Relaxed structures: In2AlSb3

In In2AlSb3, one Al atom in 5 was replaced by Ga or Pb. All runs used one cell of 30 atoms, in which the atoms and the lattice relaxed.

Ga substituting for Al in In2AlSb3 (I-4m2), 1 in 5, relaxed in r2SCAN (VASP):
{"group": "I-4", "cell": {"a": 10.149, "c": 19.317}, "sites": [["Al", "8g", 0.1006, 0.1999, 0.2501], ["Ga", "2d", 0, 0.5, 0.75], ["In", "4f", 0, 0.5, 0.0865], ["In", "8g", 0.0996, 0.2002, 0.5866], ["In", "8g", 0.1, 0.2002, 0.9135], ["Sb", "2a", 0, 0, 0], ["Sb", "4e", 0, 0, 0.3262], ["Sb", "8g", 0.0996, 0.6991, 0.8261], ["Sb", "8g", 0.0997, 0.7002, 0.1738], ["Sb", "8g", 0.1002, 0.7001, 0.4998]]}

Ga substituting for Al in In2AlSb3 (I-4m2), 1 in 5, relaxed in PBEsol (VASP):
{"group": "I-4", "cell": {"a": 10.107, "c": 19.212}, "sites": [["Al", "8g", 0.1008, 0.1999, 0.2501], ["Ga", "2d", 0, 0.5, 0.75], ["In", "4f", 0, 0.5, 0.0865], ["In", "8g", 0.0996, 0.2003, 0.5865], ["In", "8g", 0.0999, 0.2002, 0.9135], ["Sb", "2a", 0, 0, 0], ["Sb", "4e", 0, 0, 0.3264], ["Sb", "8g", 0.0994, 0.6988, 0.8263], ["Sb", "8g", 0.0996, 0.7003, 0.1736], ["Sb", "8g", 0.1003, 0.7001, 0.4998]]}

Pb substituting for Al in In2AlSb3 (I-4m2), 1 in 5, relaxed in r2SCAN (VASP):
{"group": "I-4", "cell": {"a": 10.262, "c": 19.408}, "sites": [["Al", "8g", 0.0906, 0.2008, 0.2498], ["In", "4f", 0, 0.5, 0.0869], ["In", "8g", 0.1032, 0.1961, 0.585], ["In", "8g", 0.1042, 0.1976, 0.9148], ["Pb", "2d", 0, 0.5, 0.75], ["Sb", "2a", 0, 0, 0], ["Sb", "4e", 0, 0, 0.3267], ["Sb", "8g", 0.0964, 0.6981, 0.5014], ["Sb", "8g", 0.1054, 0.6965, 0.1741], ["Sb", "8g", 0.1088, 0.7209, 0.8331]]}

Pb substituting for Al in In2AlSb3 (I-4m2), 1 in 5, relaxed in PBEsol (VASP):
{"group": "I-4", "cell": {"a": 10.213, "c": 19.309}, "sites": [["Al", "8g", 0.091, 0.2006, 0.2499], ["In", "4f", 0, 0.5, 0.087], ["In", "8g", 0.1028, 0.1964, 0.5848], ["In", "8g", 0.1043, 0.1977, 0.9149], ["Pb", "2d", 0, 0.5, 0.75], ["Sb", "2a", 0, 0, 0], ["Sb", "4e", 0, 0, 0.3271], ["Sb", "8g", 0.0966, 0.698, 0.5011], ["Sb", "8g", 0.1051, 0.6968, 0.1739], ["Sb", "8g", 0.1082, 0.7199, 0.8332]]}
